Computed properties of SmPd2Zn2 (I4/mmm)

SmPd2Zn2 was derived from SmPd2Ga2 (I4/mmm) by replacing Ga by Zn.

How was it computed?
VASP relaxed the cell in PBE, with PBE PAW potentials (Zn, Pd, Sm), a 500 eV cutoff, Gaussian smearing of 0.1 eV. That geometry also served for r2SCAN (VASP) and all-electron PBEsol (FLEUR).

Computing times, on virtual CPUs of a shared server
Method | k-points | One run
PBE (VASP) | 9×9×9 | not given
PBEsol (FLEUR) | 9×9×9 | 17 min on 2 CPUs
r2SCAN (VASP) | 9×9×9 | not given
One run is the wall time to compute the 5-atom cell from scratch, at fixed geometry with those k-points, plus any analysis of its bands, orbitals and charges, which differs between methods.

The density of states is a broadened average over interpolated bands, and can be 20% or more from the value at the Fermi level itself. PBE: Without U the 4f levels lie too near the Fermi level. r2SCAN: Without U the 4f levels lie too near the Fermi level. PBEsol: The open 4f shell is treated as ordinary bands, which puts it at or too near the Fermi level, so gaps aren't realistic. The spins were started parallel, and another order may lie lower.

What does the calculation predict?
Method | Formation energy (eV/atom) | Spin moment per atom (μB) | Volume per atom (Å³) | Density of states at E_F (states/eV per atom)
PBE | −0.549 | 1.21 | 19.27 | 2.53
r2SCAN | n/a | 1.20 | n/a | 0.98
PBEsol | n/a | 1.20 | n/a | 2.21

It has no band gap in PBE, and the states at the Fermi level are mainly Sm f. The machine-learned potential SevenNet-0 has no result, as it relaxes the crystal to another structure.

Where are the atoms?
The crystal is tetragonal (I4/mmm). Its primitive cell in POSCAR format:
SmPd2Zn2
1.0
-4.267 0 0
0 0 -4.267
2.1335 -5.2919 2.1335
Zn Pd Sm
2 2 1
Direct
0.3816 0.3816 0.7631
0.6184 0.6184 0.2369
0.75 0.25 0.5
0.25 0.75 0.5
0 0 0